Crystal record: Mo5Ru3 (Cmmm)

Mo5Ru3 was modelled from Ta5Ru3 (Cmmm) by replacing Ta by Mo.

The geometry is from r2SCAN (our DFT code, 500 eV cutoff) under symmetry constraints. Values from the hybrid HSE06 (our DFT code), PBEsol (our DFT code) and the machine-learned potential PET-OMat-S follow a separate relaxation.

Computing times, on virtual CPUs of a shared AMD EPYC server
Method | k-points | One run
r2SCAN (our DFT code) | 7×7×8 | 39 s on 1 CPU
r2SCAN (VASP) | 7×7×8 | not given
PBEsol (our DFT code) | 7×7×8 | 35 s on 1 CPU
SCAN+rVV10 (VASP) | 7×7×8 | not given
HSE06 (our DFT code) | 6×6×7 | 40 s on 6 CPUs
PET-OMat-S | n/a | under 1 s on 1 CPU
PBEsol+DMFT (w2dynamics) | 8×6×6 | not given
One run is the wall time to compute the 8-atom cell from scratch, at fixed geometry with those k-points, plus any analysis of its bands, orbitals and charges, which differs between methods. DMFT's k-points and times are for primitive cells, which can have fewer atoms, and one run covers its bands and all the iterations of its loop.

A machine-learned potential finds that this structure, once disturbed, distorts and gains at least 52 meV per atom. HSE06 tends to make a metal's bands too wide and its moments too large, so a GGA is often nearer to measurement. The density of states is a broadened average over interpolated bands, and can be 20% or more from the value at the Fermi level itself.

The crystal is orthorhombic (Cmmm). Its primitive cell in extended XYZ format, in Å:
8
Lattice="3.2449 -4.3324 0 3.2449 4.3324 0 0 0 4.2634" pbc="T T T"
Ru 3.245 0 0
Ru 3.245 -1.885 2.132
Ru 3.245 1.885 2.132
Mo 0 0 0
Mo 1.622 2.166 0
Mo 1.622 -2.166 0
Mo 1.497 0 2.132
Mo 4.993 0 2.132

Property | Method and value
Formation energy (eV/atom) | r2SCAN gives 0.174, HSE06 gives 0.187, PBEsol gives 0.171, PET-OMat-S gives 0.162
Volume per atom (Å³) | r2SCAN gives 14.98, HSE06 gives 14.74, PBEsol gives 14.72, PET-OMat-S gives 15.16
Bulk modulus (GPa) | HSE06 gives 292
Density of states at E_F (states/eV per atom) | r2SCAN gives 0.99, HSE06 gives 0.71, PBEsol gives 1.04
Highest phonon at Γ (cm⁻¹) | HSE06 gives 249, PBEsol gives 251, PET-OMat-S gives 239

It has no band gap in r2SCAN, and the states at the Fermi level are mainly Mo d and Ru d. It has none in HSE06 either. Dynamical mean-field theory (PBEsol+DMFT in w2dynamics; U = 3.2 eV and J = 0.53 eV on Mo d; U = 4.7 eV and J = 0.62 eV on Ru d) describes the paramagnet at 600 K. Such results depend on U and J. The paramagnet is a Fermi liquid. It has a mass enhancement of 1.2 and no large unscreened d moment.

At 0 K, PBEsol finds it unstable, with imaginary vibration at the zone centre (down to 53i cm⁻¹). In r2SCAN it is unstable against its elements.